Relaxed structures: TaRuSi

Biaxial strain was applied to TaRuSi in the (001) plane. Positive strain is tensile. Indices refer to the conventional cell of the ordered crystal (Ima2). The atoms and the rest of the lattice relaxed, so that the only stress is the imposed one.

TaRuSi (Ima2), relaxed in r2SCAN (VASP):
{"group": "Ima2", "cell": {"a": 7.262, "b": 11.147, "c": 6.473}, "sites": [["Ru", "4a", 0, 0, 0.249], ["Ru", "8c", 0.033, 0.1242, 0.6211], ["Si", "4b", 0.25, 0.5284, 0.0003], ["Si", "8c", 0.0033, 0.1669, 0.9964], ["Ta", "4b", 0.25, 0.1964, 0.292], ["Ta", "4b", 0.25, 0.5009, 0.4167], ["Ta", "4b", 0.25, 0.719, 0.7782]]}

TaRuSi (Ima2), relaxed in PBEsol (GPAW):
{"group": "Ima2", "cell": {"a": 7.228, "b": 11.111, "c": 6.462}, "sites": [["Ru", "4a", 0, 0, 0.2497], ["Ru", "8c", 0.034, 0.1241, 0.6211], ["Si", "4b", 0.25, 0.53, 0.0018], ["Si", "8c", 0.0041, 0.167, 0.9959], ["Ta", "4b", 0.25, 0.1952, 0.2927], ["Ta", "4b", 0.25, 0.5018, 0.4161], ["Ta", "4b", 0.25, 0.7198, 0.7769]]}

TaRuSi (Ima2), -1% biaxial strain in the (001) plane, relaxed in r2SCAN (VASP):
{"group": "Ima2", "cell": {"a": 7.19, "b": 11.036, "c": 6.535}, "sites": [["Ru", "4a", 0, 0, 0.751], ["Ru", "8c", 0.0341, 0.6251, 0.6214], ["Si", "4b", 0.25, 0.0297, 0.0027], ["Si", "8c", 0.0038, 0.6666, 0.9959], ["Ta", "4b", 0.25, 0.0015, 0.4147], ["Ta", "4b", 0.25, 0.2192, 0.7764], ["Ta", "4b", 0.25, 0.6949, 0.2916]]}

TaRuSi (Ima2), -1% biaxial strain in the (001) plane, relaxed in PBEsol (GPAW):
{"group": "Ima2", "cell": {"a": 7.156, "b": 11.0, "c": 6.523}, "sites": [["Ru", "4a", 0, 0, 0.2514], ["Ru", "8c", 0.0352, 0.1249, 0.6216], ["Si", "4b", 0.25, 0.5313, 0.0039], ["Si", "8c", 0.0046, 0.1667, 0.9954], ["Ta", "4b", 0.25, 0.1938, 0.2923], ["Ta", "4b", 0.25, 0.5023, 0.4143], ["Ta", "4b", 0.25, 0.7199, 0.7751]]}

TaRuSi (Ima2), +1% biaxial strain in the (001) plane, relaxed in r2SCAN (VASP):
{"group": "Ima2", "cell": {"a": 7.335, "b": 11.259, "c": 6.412}, "sites": [["Ru", "4a", 0, 0, 0.7469], ["Ru", "8c", 0.0315, 0.6235, 0.6206], ["Si", "4b", 0.25, 0.027, 0.9982], ["Si", "8c", 0.0027, 0.6672, 0.9967], ["Ta", "4b", 0.25, 0.0002, 0.419], ["Ta", "4b", 0.25, 0.2185, 0.7799], ["Ta", "4b", 0.25, 0.698, 0.2924]]}

TaRuSi (Ima2), +1% biaxial strain in the (001) plane, relaxed in PBEsol (GPAW):
{"group": "Ima2", "cell": {"a": 7.301, "b": 11.222, "c": 6.402}, "sites": [["Ru", "4a", 0, 0, 0.2479], ["Ru", "8c", 0.0325, 0.1234, 0.6205], ["Si", "4b", 0.25, 0.5285, 0.9998], ["Si", "8c", 0.0036, 0.1672, 0.9963], ["Ta", "4b", 0.25, 0.1968, 0.2931], ["Ta", "4b", 0.25, 0.5011, 0.4182], ["Ta", "4b", 0.25, 0.7194, 0.7786]]}

TaRuSi (Ima2), +2% biaxial strain in the (001) plane, relaxed in r2SCAN (VASP):
{"group": "Ima2", "cell": {"a": 7.408, "b": 11.37, "c": 6.354}, "sites": [["Ru", "4a", 0, 0, 0.7448], ["Ru", "8c", 0.0295, 0.623, 0.6201], ["Si", "4b", 0.25, 0.0251, 0.9964], ["Si", "8c", 0.0021, 0.6675, 0.9969], ["Ta", "4b", 0.25, 0.2177, 0.7816], ["Ta", "4b", 0.25, 0.5006, 0.9215], ["Ta", "4b", 0.25, 0.6997, 0.2929]]}

TaRuSi (Ima2), +2% biaxial strain in the (001) plane, relaxed in PBEsol (GPAW):
{"group": "Ima2", "cell": {"a": 7.373, "b": 11.333, "c": 6.344}, "sites": [["Ru", "4a", 0, 0, 0.246], ["Ru", "8c", 0.0304, 0.1229, 0.6198], ["Si", "4b", 0.25, 0.5266, 0.998], ["Si", "8c", 0.0029, 0.1675, 0.9966], ["Ta", "4b", 0.25, 0.1985, 0.2936], ["Ta", "4b", 0.25, 0.5004, 0.4205], ["Ta", "4b", 0.25, 0.7186, 0.7805]]}

TaRuSi (Ima2), +2% biaxial strain in the (001) plane, other dimensions held, relaxed in r2SCAN (VASP):
{"group": "Ima2", "cell": {"a": 7.408, "b": 11.37, "c": 6.473}, "sites": [["Ru", "4a", 0, 0, 0.2465], ["Ru", "8c", 0.0322, 0.1236, 0.6205], ["Si", "4b", 0.25, 0.5268, 0.998], ["Si", "8c", 0.0024, 0.1672, 0.9967], ["Ta", "4b", 0.25, 0.0006, 0.9194], ["Ta", "4b", 0.25, 0.1981, 0.2924], ["Ta", "4b", 0.25, 0.7183, 0.7805]]}

TaRuSi (Ima2), +2% biaxial strain in the (001) plane, other dimensions held, relaxed in PBEsol (GPAW):
{"group": "Ima2", "cell": {"a": 7.373, "b": 11.333, "c": 6.461}, "sites": [["Ru", "4a", 0, 0, 0.2476], ["Ru", "8c", 0.0328, 0.1235, 0.6203], ["Si", "4b", 0.25, 0.5282, 0.9996], ["Si", "8c", 0.0033, 0.1672, 0.9963], ["Ta", "4b", 0.25, 0.1968, 0.2932], ["Ta", "4b", 0.25, 0.5005, 0.4185], ["Ta", "4b", 0.25, 0.7192, 0.7791]]}
